Relaxed structures from a DFT study of interstitial Mg in GeSi (F-43m)

They can include metastable forms and reference structures, such as a clean host or a free molecule. Learned potentials proposed many of the starting structures, and made any amorphous part.

A periodic cell (Ge27MgSi27, charge +2), relaxed in r2SCAN:
55
Lattice="-8.3202 0 8.3202 0 8.3202 8.3202 -8.3202 8.3202 0" pbc="T T T"
Ge -0.034 0.025 0.04
Ge -2.695 2.686 0.059
Ge -5.521 5.535 0.05
Ge -2.718 0.021 2.721
Ge -0.048 2.69 2.706
Ge -5.53 2.765 2.769
Ge -8.3 5.531 2.772
Ge -2.767 5.525 2.774
Ge -5.536 8.296 2.776
Si -4.15 4.149 4.155
Si -6.916 6.914 4.155
Si -9.698 9.684 4.178
Ge -5.541 0.046 5.539
Ge -8.304 2.763 5.54
Ge -11.028 5.533 5.55
Ge -5.534 5.526 5.537
Ge -0.046 5.538 5.525
Ge -8.296 8.294 5.535
Ge -2.771 8.297 5.54
Ge -5.534 11.027 5.537
Ge -11.083 11.084 5.533
Si -6.918 4.149 6.92
Si -9.683 6.946 6.945
Si -4.153 6.916 6.918
Si -12.449 9.712 6.94
Si -6.936 9.69 6.938
Si -9.705 12.46 6.935
Ge -8.301 5.527 8.302
Ge -2.768 5.535 8.302
Ge -11.073 8.319 8.319
Ge -5.534 8.296 8.299
Ge -13.859 11.083 8.304
Ge -8.306 11.086 8.31
Si -9.692 4.178 9.7
Si -12.444 6.945 9.715
Si -6.945 6.947 9.683
Si -15.214 9.687 9.696
Si -9.697 9.719 9.694
Si -4.176 9.684 9.704
Si -12.458 12.461 9.683
Si -6.931 12.459 9.709
Si -9.694 15.215 9.7
Ge -5.548 5.534 11.027
Ge -8.319 8.321 11.071
Ge -11.083 11.086 11.081
Si -9.709 6.949 12.447
Si -6.941 9.712 12.449
Si -15.327 12.395 12.387
Si -12.413 15.311 12.411
Si -12.452 9.69 12.456
Si -9.686 12.459 12.46
Mg -13.853 13.831 13.868
Si -9.689 9.686 15.219
Si -12.378 12.385 15.337
Si -15.305 15.31 15.309

A periodic cell (Ge27MgSi27, charge +2), relaxed in r2SCAN:
55
Lattice="-8.3202 0 8.3202 0 8.3202 8.3202 -8.3202 8.3202 0" pbc="T T T"
Ge -8.312 5.566 2.803
Mg -4.156 1.414 4.162
Si -4.15 4.228 4.161
Si -6.91 6.957 4.16
Si -9.636 9.717 4.174
Ge -8.315 2.795 5.563
Ge -11.058 5.539 5.574
Ge -5.549 5.566 5.564
Ge -8.291 8.308 5.572
Ge -11 11.179 5.633
Si -6.918 4.17 6.939
Si -9.682 6.936 6.948
Si -4.146 6.961 6.922
Si -6.913 9.729 6.927
Si -12.458 9.717 6.998
Si -9.638 12.558 6.994
Ge -8.309 0.035 8.323
Ge -11.065 2.795 8.313
Ge -5.544 2.795 8.338
Ge -8.303 5.539 8.325
Ge -13.826 5.565 8.318
Ge -2.789 5.569 8.323
Ge -11.058 8.306 8.339
Ge -5.557 8.308 8.307
Ge -8.311 11.073 8.321
Si -4.159 9.72 9.648
Si -6.985 12.562 9.645
Si -9.691 4.172 9.71
Si -6.927 6.935 9.702
Si -12.47 6.957 9.721
Si -15.234 9.718 9.718
Si -9.701 9.725 9.72
Si -12.461 12.491 9.716
Si -9.653 15.23 9.666
Ge -5.622 11.186 11.006
Ge -11.021 16.582 11.034
Ge -8.297 2.794 11.085
Ge -5.553 5.539 11.079
Ge -11.065 5.566 11.082
Ge -13.849 8.338 11.102
Ge -8.32 8.307 11.074
Ge -11.081 11.106 11.1
Si -9.706 6.961 12.485
Si -12.468 9.731 12.481
Si -6.979 9.719 12.474
Si -15.238 12.489 12.488
Si -9.696 12.489 12.482
Si -12.464 15.199 12.486
Ge -8.308 5.567 13.842
Ge -11.087 8.343 13.863
Ge -13.851 11.106 13.866
Ge -13.915 16.578 13.933
Si -9.7 9.72 15.248
Si -12.469 12.486 15.253
Si -15.286 15.228 15.301

A periodic cell (Ge64MgSi64, charge +2), relaxed in r2SCAN:
129
Lattice="-11.0936 0 11.0936 0 11.0936 11.0936 -11.0936 11.0936 0" pbc="T T T"
Ge -2.773 2.773 0.006
Ge -0.07 0.069 0.07
Ge -5.479 5.478 0.069
Ge -8.322 8.322 0.059
Ge -2.775 0.008 2.776
Ge -5.541 2.772 2.776
Ge -0.006 2.774 2.773
Ge -8.316 5.549 2.785
Ge -2.774 5.543 2.774
Ge -11.094 8.327 2.787
Ge -5.547 8.32 2.785
Ge -8.323 11.096 2.785
Si -4.162 4.163 4.162
Si -6.934 6.937 4.168
Si -9.704 9.707 4.169
Si -12.478 12.479 4.162
Ge -5.478 0.068 5.478
Ge -8.319 2.788 5.547
Ge -2.776 2.773 5.54
Ge -5.547 5.548 5.547
Ge -0.068 5.479 5.479
Ge -11.092 5.551 5.549
Ge -13.853 8.326 5.548
Ge -2.784 8.32 5.547
Ge -11.095 11.096 5.547
Ge -5.548 11.095 5.548
Ge -8.325 13.857 5.547
Ge -8.319 8.322 5.553
Si -6.936 4.17 6.935
Si -9.707 6.936 6.934
Si -4.168 6.938 6.934
Si -12.472 9.707 6.937
Si -6.933 9.71 6.933
Si -9.707 12.473 6.936
Si -12.499 15.237 6.948
Si -15.239 12.498 6.951
Ge -8.321 0.061 8.321
Ge -11.095 2.788 8.323
Ge -5.548 2.788 8.318
Ge -13.855 5.549 8.325
Ge -2.786 5.549 8.316
Ge -8.321 5.554 8.32
Ge -16.581 8.322 8.319
Ge -11.088 8.322 8.322
Ge -5.553 8.322 8.319
Ge -0.059 8.322 8.322
Ge -13.856 11.096 8.318
Ge -8.321 11.091 8.32
Ge -2.786 11.096 8.322
Ge -11.095 13.858 8.317
Ge -5.548 13.858 8.324
Ge -8.321 16.584 8.321
Si -9.706 4.171 9.705
Si -12.473 6.937 9.707
Si -6.934 6.937 9.706
Si -15.236 9.728 9.725
Si -9.708 9.71 9.708
Si -4.169 9.708 9.704
Si -18.01 12.502 9.726
Si -12.481 12.483 9.714
Si -6.936 12.474 9.705
Si -9.726 15.237 9.726
Si -15.255 15.257 9.713
Si -12.501 18.011 9.726
Ge -8.324 2.789 11.094
Ge -11.096 5.548 11.095
Ge -5.55 5.552 11.091
Ge -13.857 8.32 11.095
Ge -8.322 8.323 11.088
Ge -2.788 8.327 11.094
Ge -16.634 11.104 11.101
Ge -11.093 11.095 11.093
Ge -5.547 11.097 11.094
Ge -13.868 13.871 11.094
Ge -8.317 13.858 11.094
Ge -11.1 16.638 11.1
Si -12.479 4.162 12.479
Si -9.708 6.938 12.472
Si -15.238 6.95 12.498
Si -18.009 9.728 12.498
Si -12.481 9.716 12.48
Si -6.937 9.708 12.471
Si -20.783 12.498 12.496
Si -15.249 12.489 12.486
Si -9.714 12.483 12.48
Si -4.162 12.479 12.479
Si -6.949 15.236 12.5
Si -18.021 15.257 12.48
Si -12.486 15.253 12.484
Si -15.255 18.023 12.479
Si -9.726 18.011 12.5
Si -12.5 20.785 12.499
Ge -8.325 5.55 13.854
Ge -11.095 8.32 13.856
Ge -5.548 8.326 13.853
Ge -13.867 11.097 13.868
Ge -8.319 11.096 13.856
Ge -16.641 13.871 13.868
Ge -11.094 13.872 13.866
Ge -13.867 16.645 13.866
Si -12.497 6.951 15.237
Si -9.726 9.728 15.236
Si -12.486 12.49 15.249
Si -6.952 12.497 15.239
Si -20.784 15.238 15.236
Si -15.249 15.253 15.248
Si -18.008 18.01 15.234
Si -15.237 20.782 15.237
Si -15.254 9.715 15.254
Si -18.021 12.483 15.254
Si -9.714 15.257 15.253
Si -12.48 18.022 15.254
Ge -8.32 8.322 16.581
Ge -11.102 11.104 16.634
Ge -13.869 13.871 16.641
Ge -16.635 16.637 16.635
Si -20.882 17.951 17.945
Si -17.95 20.884 17.948
Si -12.497 9.727 18.009
Si -15.255 12.483 18.02
Si -9.726 12.501 18.009
Si -18.01 15.237 18.008
Si -12.481 15.257 18.02
Si -15.234 18.01 18.008
Mg -19.413 19.409 19.416
Si -12.496 12.498 20.783
Si -15.236 15.237 20.785
Si -17.945 17.95 20.882
Si -20.881 20.886 20.879

A periodic cell (Ge27MgSi27, charge +2), relaxed in HSE06:
55
Lattice="-8.3202 0 8.3202 0 8.3202 8.3202 -8.3202 8.3202 0" pbc="T T T"
Ge -0.041 0.031 0.048
Ge -5.521 5.532 0.048
Ge -2.687 2.679 0.065
Ge -2.707 0.031 2.712
Ge -0.054 2.682 2.696
Ge -5.534 2.767 2.773
Ge -8.298 5.53 2.776
Ge -2.772 5.528 2.775
Ge -5.535 8.293 2.778
Si -4.151 4.152 4.157
Si -6.914 6.915 4.159
Si -9.699 9.69 4.187
Ge -5.537 0.042 5.535
Ge -8.303 2.769 5.538
Ge -5.533 5.525 5.538
Ge -0.041 5.536 5.523
Ge -8.296 8.292 5.538
Ge -2.775 8.295 5.538
Ge -5.534 11.025 5.54
Ge -11.09 11.086 5.54
Ge -11.027 5.533 5.551
Si -6.916 4.152 6.918
Si -9.682 6.947 6.948
Si -4.153 6.914 6.917
Si -12.452 9.709 6.944
Si -6.939 9.69 6.94
Si -9.702 12.461 6.935
Ge -5.535 2.77 8.303
Ge -8.298 5.526 8.3
Ge -2.772 5.528 8.301
Ge -11.073 8.317 8.318
Ge -5.533 8.294 8.297
Ge -8.31 11.083 8.311
Si -9.693 4.186 9.7
Si -12.445 6.949 9.71
Si -6.948 6.95 9.681
Si -15.203 9.689 9.693
Si -9.696 9.714 9.695
Si -4.184 9.688 9.704
Si -12.458 12.461 9.691
Si -6.935 12.459 9.707
Si -9.696 15.205 9.699
Ge -5.552 5.537 11.027
Ge -8.318 8.318 11.074
Ge -11.081 11.082 11.081
Si -9.709 6.95 12.448
Si -15.328 12.387 12.382
Si -12.403 15.313 12.403
Si -12.452 9.692 12.454
Si -6.944 9.712 12.451
Si -9.689 12.459 12.457
Mg -13.851 13.833 13.864
Si -9.688 9.687 15.209
Si -12.374 12.381 15.338
Si -15.308 15.316 15.312

A periodic cell (Ge27MgSi27, charge +1, net moment 1 μB), relaxed in HSE06:
55
Lattice="-8.3202 0 8.3202 0 8.3202 8.3202 -8.3202 8.3202 0" pbc="T T T"
Ge -5.535 5.531 0.042
Ge -0.053 0.015 0.059
Ge -2.7 2.689 0.052
Ge -2.691 0.015 2.703
Ge -0.045 2.691 2.709
Ge -2.766 5.53 2.771
Ge -5.537 8.298 2.771
Si -4.15 4.147 4.154
Si -6.918 6.917 4.154
Si -9.698 9.688 4.169
Ge -5.539 0.012 5.534
Ge -11.034 5.535 5.534
Ge -5.534 5.525 5.539
Ge -0.035 5.536 5.537
Ge -8.301 8.298 5.535
Ge -2.766 8.299 5.542
Ge -5.535 11.028 5.538
Ge -11.083 11.076 5.533
Si -6.92 4.147 6.921
Si -9.686 6.943 6.935
Si -4.149 6.918 6.923
Si -12.464 9.706 6.928
Si -6.933 9.689 6.938
Si -9.708 12.464 6.933
Ge -8.304 5.53 8.304
Ge -11.081 8.316 8.312
Ge -5.53 8.299 8.307
Ge -13.861 11.075 8.307
Ge -8.309 11.085 8.312
Ge -11.084 13.85 8.308
Si -9.693 4.179 9.699
Si -12.455 6.941 9.707
Si -6.938 6.944 9.686
Si -15.223 9.687 9.694
Si -9.697 9.711 9.695
Si -4.166 9.686 9.708
Si -12.462 12.464 9.684
Si -6.929 12.463 9.713
Si -9.692 15.223 9.7
Ge -5.541 5.534 11.035
Ge -8.313 8.318 11.08
Ge -11.081 11.085 11.082
Ge -5.529 11.075 11.089
Ge -8.303 13.848 11.09
Si -15.324 12.404 12.387
Si -12.411 15.333 12.401
Si -9.705 6.944 12.458
Si -12.456 9.69 12.46
Si -6.93 9.708 12.463
Si -9.682 12.464 12.461
Ge -8.307 11.076 13.862
Mg -13.852 13.844 13.862
Si -9.686 9.688 15.227
Si -12.382 12.398 15.332
Si -15.305 15.333 15.31

A periodic cell (Ge27MgSi27, charge +2), relaxed in DD-RSH-CAM:
55
Lattice="-8.3202 0 8.3202 0 8.3202 8.3202 -8.3202 8.3202 0" pbc="T T T"
Ge -0.042 0.031 0.049
Ge -5.521 5.532 0.048
Ge -2.685 2.676 0.067
Ge -2.707 0.031 2.712
Ge -0.056 2.68 2.694
Ge -5.534 2.768 2.774
Ge -8.297 5.529 2.777
Ge -2.773 5.529 2.776
Ge -5.534 8.291 2.779
Si -4.152 4.152 4.157
Si -6.914 6.914 4.159
Si -9.699 9.69 4.189
Ge -5.537 0.042 5.535
Ge -8.302 2.77 5.538
Ge -5.533 5.525 5.538
Ge -0.041 5.537 5.522
Ge -8.295 8.291 5.538
Ge -2.776 8.294 5.538
Ge -5.534 11.025 5.539
Ge -11.09 11.087 5.54
Ge -11.027 5.533 5.552
Si -6.916 4.152 6.918
Si -9.682 6.947 6.948
Si -4.154 6.914 6.917
Si -12.452 9.709 6.944
Si -6.939 9.69 6.94
Si -9.701 12.462 6.934
Ge -5.534 2.77 8.303
Ge -8.297 5.526 8.298
Ge -2.773 5.528 8.3
Ge -11.073 8.318 8.318
Ge -5.533 8.293 8.296
Ge -8.309 11.083 8.311
Si -9.693 4.189 9.7
Si -12.444 6.949 9.71
Si -6.948 6.951 9.681
Si -15.201 9.689 9.693
Si -9.696 9.716 9.695
Si -4.186 9.687 9.704
Si -12.459 12.462 9.692
Si -6.934 12.459 9.707
Si -9.696 15.204 9.699
Ge -5.552 5.537 11.028
Ge -8.319 8.319 11.073
Ge -11.081 11.083 11.081
Si -9.708 6.951 12.447
Si -15.328 12.387 12.382
Si -12.404 15.312 12.404
Si -12.452 9.692 12.454
Si -6.944 9.712 12.451
Si -9.69 12.46 12.458
Mg -13.851 13.833 13.864
Si -9.688 9.687 15.207
Si -12.375 12.381 15.338
Si -15.307 15.315 15.312

A periodic cell (Ge27MgSi27, charge +1, net moment 1 μB), relaxed in DD-RSH-CAM:
55
Lattice="-8.3202 0 8.3202 0 8.3202 8.3202 -8.3202 8.3202 0" pbc="T T T"
Ge -5.529 5.529 0.041
Ge -0.056 0.024 0.063
Ge -2.687 2.679 0.066
Ge -2.689 0.024 2.7
Ge -0.057 2.682 2.697
Ge -2.77 5.532 2.775
Ge -5.534 8.295 2.775
Si -4.151 4.146 4.155
Si -6.916 6.915 4.155
Si -9.697 9.689 4.181
Ge -5.54 0.012 5.534
Ge -11.036 5.532 5.539
Ge -5.534 5.521 5.538
Ge -0.034 5.535 5.531
Ge -8.297 8.294 5.537
Ge -2.77 8.297 5.54
Ge -5.535 11.026 5.537
Ge -11.085 11.079 5.538
Si -6.918 4.147 6.919
Si -9.687 6.944 6.936
Si -4.151 6.915 6.921
Si -12.463 9.705 6.93
Si -6.934 9.693 6.938
Si -9.704 12.467 6.933
Ge -8.3 5.532 8.299
Ge -11.078 8.318 8.313
Ge -5.533 8.295 8.301
Ge -13.857 11.079 8.304
Ge -8.311 11.086 8.313
Ge -11.087 13.848 8.306
Si -9.692 4.194 9.7
Si -12.453 6.945 9.707
Si -6.938 6.946 9.686
Si -15.211 9.689 9.694
Si -9.697 9.716 9.696
Si -4.179 9.687 9.707
Si -12.463 12.466 9.686
Si -6.929 12.464 9.71
Si -9.693 15.216 9.701
Ge -5.545 5.532 11.036
Ge -8.314 8.319 11.078
Ge -11.081 11.088 11.081
Ge -5.534 11.078 11.091
Ge -8.301 13.846 11.093
Si -15.33 12.393 12.381
Si -12.407 15.332 12.397
Si -9.704 6.948 12.456
Si -12.454 9.693 12.458
Si -6.932 9.707 12.461
Si -9.685 12.467 12.462
Ge -8.305 11.08 13.858
Mg -13.852 13.838 13.864
Si -9.686 9.689 15.216
Si -12.376 12.386 15.339
Si -15.31 15.332 15.316
